Relaxed structures: KNaMg2As2

One point defect at a time was put into KNaMg2As2: Mg vacancy; Na-on-Mg antisite; K vacancy. The perfect cell has 24 atoms. Its lattice was held, and the atoms relaxed.

A neutral Mg vacancy in KNaMg2As2 (P4mm), 24-atom cell, spin-polarized, relaxed in PBEsol (VASP):
{"group": "Imm2", "cell": {"a": 8.915, "b": 8.915, "c": 14.948}, "sites": [["As", "4c", 0.2461, 0.5, 0.6483], ["As", "4c", 0.2487, 0, 0.6453], ["As", "4d", 0, 0.2492, 0.851], ["As", "4d", 0, 0.2601, 0.351], ["K", "4c", 0.242, 0, 0.4276], ["K", "4c", 0.2456, 0, 0.932], ["Mg", "2a", 0, 0, 0.7473], ["Mg", "2b", 0, 0.5, 0.2435], ["Mg", "2b", 0, 0.5, 0.7524], ["Mg", "8e", 0.2466, 0.2478, 0.2487], ["Na", "4d", 0, 0.2403, 0.0782], ["Na", "4d", 0, 0.2547, 0.5733]]}

A neutral Na-on-Mg antisite in KNaMg2As2 (P4mm), 24-atom cell, spin-polarized, relaxed in PBEsol (VASP):
{"group": "Imm2", "cell": {"a": 8.915, "b": 8.915, "c": 14.948}, "sites": [["As", "4c", 0.238, 0.5, 0.6439], ["As", "4c", 0.2492, 0.5, 0.1473], ["As", "4d", 0, 0.2497, 0.8517], ["As", "4d", 0, 0.2603, 0.3554], ["K", "4c", 0.2456, 0, 0.4321], ["K", "4c", 0.2458, 0, 0.9311], ["Mg", "2a", 0, 0, 0.747], ["Mg", "2b", 0, 0.5, 0.2483], ["Mg", "2b", 0, 0.5, 0.7514], ["Mg", "8e", 0.249, 0.2487, 0.2493], ["Na", "2a", 0, 0, 0.2471], ["Na", "4d", 0, 0.2506, 0.0724], ["Na", "4d", 0, 0.2651, 0.5705]]}

A neutral K vacancy in KNaMg2As2 (P4mm), 24-atom cell, spin-polarized, relaxed in PBEsol (VASP):
{"group": "I4mm", "cell": {"a": 8.915, "c": 14.948}, "sites": [["As", "2a", 0, 0, 0.3956], ["As", "2a", 0, 0, 0.8989], ["As", "4b", 0, 0.5, 0.3997], ["As", "8c", 0.2482, 0.2482, 0.6023], ["K", "2a", 0, 0, 0.6863], ["K", "4b", 0, 0.5, 0.1826], ["Mg", "8d", 0, 0.246, 0.0027], ["Mg", "8d", 0, 0.2486, 0.4996], ["Na", "8c", 0.2288, 0.2288, 0.3136]]}
